Relaxed structures: Li2TaNbO6

One point defect at a time was put into Li2TaNbO6: O vacancy (next to 1 Nb); O vacancy (next to 2 Li and 1 Ta); O vacancy (next to 1 Li, 1 Nb and 1 Ta). The perfect cell has 30 atoms. Its lattice was held, and the atoms relaxed.

A neutral O vacancy (next to 1 Nb) in Li2TaNbO6 (Amm2), 30-atom cell, relaxed in PBE (VASP):
{"group": "C2", "cell": {"a": 13.145, "b": 7.633, "c": 8.73, "beta": 100.22}, "sites": [["Li", "4c", 0.0828, 0.1711, 0.9233], ["Li", "4c", 0.09, 0.7254, 0.4061], ["Li", "4c", 0.2478, 0.1584, 0.7612], ["Nb", "2b", 0, 0.1599, 0.5], ["Nb", "4c", 0.1584, 0.7529, 0.8278], ["O", "2a", 0, 0.3453, 0], ["O", "4c", 0.0122, 0.6639, 0.7864], ["O", "4c", 0.0275, 0.1504, 0.2861], ["O", "4c", 0.1454, 0.6591, 0.035], ["O", "4c", 0.152, 0.1413, 0.5474], ["O", "4c", 0.1592, 0.9858, 0.8439], ["O", "4c", 0.1762, 0.6762, 0.6153], ["O", "4c", 0.1856, 0.8561, 0.3151], ["O", "4c", 0.195, 0.1859, 0.1296], ["Ta", "2a", 0, 0.5817, 0], ["Ta", "4c", 0.177, 0.0903, 0.3343]]}

A neutral O vacancy (next to 2 Li and 1 Ta) in Li2TaNbO6 (Amm2), 30-atom cell, relaxed in PBE (VASP):
29
Lattice="5.6739 -3.3175 3.8164 -5.6739 3.3175 3.8164 -5.6739 -6.635 0" pbc="T T T"
Ta -0.017 0.006 0.158
O -5.547 -3.293 1.374
O -0.16 -3.341 1.376
O -2.511 -6.634 2.368
O -3.195 0.02 2.368
Ta -5.624 -3.411 3.173
Ta -0.083 -3.215 3.174
Li -4.161 -6.604 3.323
Li -1.544 -0.02 3.322
O 1.347 -4.473 3.681
O -7.055 -2.153 3.674
O 1.325 -1.924 3.749
Li 1.44 -6.596 3.811
O -7.031 -4.701 3.755
O -4.2 -4.653 3.843
O -1.508 -1.973 3.838
Li -7.143 -0.032 3.804
Li -1.344 -6.569 3.915
O -1.404 -4.505 3.892
O -4.3 -2.119 3.88
Li -4.361 -0.054 3.916
O -1.476 -8.626 4.031
O 4.133 -4.547 3.979
O -9.837 -2.078 3.971
O -4.232 2.001 4.041
Nb -8.404 -3.39 4.42
Nb 2.698 -3.235 4.42
Nb -2.854 -3.312 4.484
O -2.854 -3.308 6.267

A neutral O vacancy (next to 1 Li, 1 Nb and 1 Ta) in Li2TaNbO6 (Amm2), 30-atom cell, relaxed in PBE (VASP):
29
Lattice="5.6739 -3.3175 3.8164 -5.6739 3.3175 3.8164 -5.6739 -6.635 0" pbc="T T T"
O -5.78 -3.34 1.377
O 0.004 -3.306 1.414
O -2.776 -6.673 2.439
O -2.697 0.047 2.385
Ta -5.706 -3.314 3.188
Ta 0.03 -3.3 3.216
O -4.252 -4.552 3.736
O 1.411 -4.618 3.738
O -4.275 -2.031 3.749
Li 1.363 -6.689 3.792
Li -1.428 -6.423 3.817
O -7.092 -4.561 3.841
O 4.256 -4.648 3.789
O -1.427 -4.531 3.77
O -7.125 -2.054 3.818
O 1.5 -2.07 3.836
O -1.387 -2.032 3.849
Li -7.096 -0.041 3.816
Li -4.216 -0.005 3.836
Li -4.267 -6.621 3.858
O -10.009 -2.099 3.904
Li -1.386 0.035 3.853
O -4.229 2.005 3.905
Nb 2.848 -3.387 4.428
Nb -2.848 -3.272 4.377
Nb -8.519 -3.327 4.468
O -5.706 -6.568 5.264
O -2.886 -3.36 6.155
Ta 0.005 -0.099 7.062
